Crystal record: Ti3V2N5 (Immm)

The starting structure is that of TiN (Fm-3m), with 2/5 of the Ti replaced by V in one ordered arrangement.

How was it computed?
We optimised the atoms and lattice with plane-wave r2SCAN in VASP, keeping the symmetry. For comparison we relaxed it with PBEsol (VASP).

Computing times, on virtual CPUs of a shared AMD EPYC server
Method | k-points | One run
r2SCAN (VASP) | 10×10×10 | 3.5 min on 8 CPUs
PBEsol (VASP) | 10×10×10 | 3 min on 4 CPUs
One run is the wall time to compute the 10-atom cell from scratch, at fixed geometry with those k-points, plus any analysis of its bands, orbitals and charges, which differs between methods.

A machine-learned potential finds that this structure, once disturbed, distorts and gains at least 6 meV per atom. The density of states is a broadened average over interpolated bands, and can be 20% or more from the value at the Fermi level itself. The k-mesh alone can make changes of about 3% in the density of states, so its trend here is hardly resolved.

Where are the atoms?
The crystal is orthorhombic (Immm). Its primitive cell in JSON:
{"lattice_angstrom": [[-2.9578, 0.0, 0.0], [0.0, 4.1882, 0.0], [1.4789, -2.0941, -7.4091]], "species": ["N", "N", "N", "N", "N", "Ti", "Ti", "Ti", "V", "V"], "fractional": [[0.5994, 0.0994, 0.1988], [0.0, 0.5, 0.0], [0.4006, 0.9006, 0.8012], [0.8001, 0.3001, 0.6002], [0.1999, 0.6999, 0.3998], [0.0, 0.0, 0.0], [0.802, 0.802, 0.6039], [0.198, 0.198, 0.3961], [0.6008, 0.6008, 0.2016], [0.3992, 0.3992, 0.7984]]}

What does the calculation predict?
Property | r2SCAN | PBEsol
Formation energy (eV/atom) | −1.657 | −1.647
Volume per atom (Å³) | 9.18 | 8.96
Density of states at E_F (states/eV per atom) | 0.63 | 0.61

It has no band gap in r2SCAN, and the states at the Fermi level are mainly V d and Ti d.

What is known of its stability?
At 0 K, the machine-learned potential PET-MAD-S 1.6 finds it unstable, with imaginary vibration at the zone centre (down to 86i cm⁻¹).